Crystal record: KNaIn2IBr3 (Pm)

This crystal was built from KNaIn2I4 (P2/m) by replacing 75% of the I by Br in an ordered pattern.

How was it computed?
Our DFT code relaxed the cell in HSE06, with our DFT code's soft PAW datasets, plane waves to 420 eV, Gaussian smearing of 0.02 eV. That geometry also served for PBEsol+SOC (VASP). A copy was also relaxed with r2SCAN (our DFT code).

Computing times, on virtual CPUs of a shared AMD EPYC server
Method | k-points | One run
HSE06 (our DFT code) | 3×5×3 | 76 s on 2 CPUs
r2SCAN (our DFT code) | 3×5×3 | 58 s on 1 CPU
PBEsol+SOC (VASP) | 3×5×3 | not given
SCAN (GPAW) | 3×5×3 | not given
TASK (VASP) | 3×5×3 | not given
One run is the wall time to compute the 8-atom cell from scratch, at fixed geometry with those k-points, plus any analysis of its bands, orbitals and charges, which differs between methods.

The formation energy's elemental references include the Br2 molecule and the I2 molecule.

Where are the atoms?
data_KNaIn2IBr3
_symmetry_space_group_name_H-M 'Pm'
_symmetry_Int_Tables_number 6
_cell_length_a 8.12
_cell_length_b 4.644
_cell_length_c 8.27
_cell_angle_alpha 90
_cell_angle_beta 109.56
_cell_angle_gamma 90
loop_
_atom_site_label
_atom_site_fract_x
_atom_site_fract_y
_atom_site_fract_z
Na1 0.4824 0.5 0.9889
K1 0.003 0 0.9885
In1 0.012 0.5 0.5058
In2 0.4899 0 0.5049
Br1 0.2794 0 0.785
I1 0.7397 0 0.2412
Br2 0.2527 0.5 0.2316
Br3 0.7411 0.5 0.7542

K has 5 Br at 3.23 to 3.30 and 1 I at 3.45 Å; Na has 4 Br at 3.02 to 3.30 and 2 I at 3.35 Å.

What does the calculation predict?
Property | HSE06 | r2SCAN | PBEsol+SOC
Band gap (eV) | 3.23 | 2.84 | 2.31
Formation energy (eV/atom) | −1.214 | −1.316 | n/a
Volume per atom (Å³) | 36.73 | 35.67 | n/a
Harmonic-mean hole mass (m_e) | n/a | 0.97 | n/a

In HSE06 the gap is direct. TASK in the program VASP disagrees on the harmonic-mean hole mass, giving 1.27 m_e.

What is known of its stability?
At 0 K, HSE06 finds a vibration that is very soft or unstable.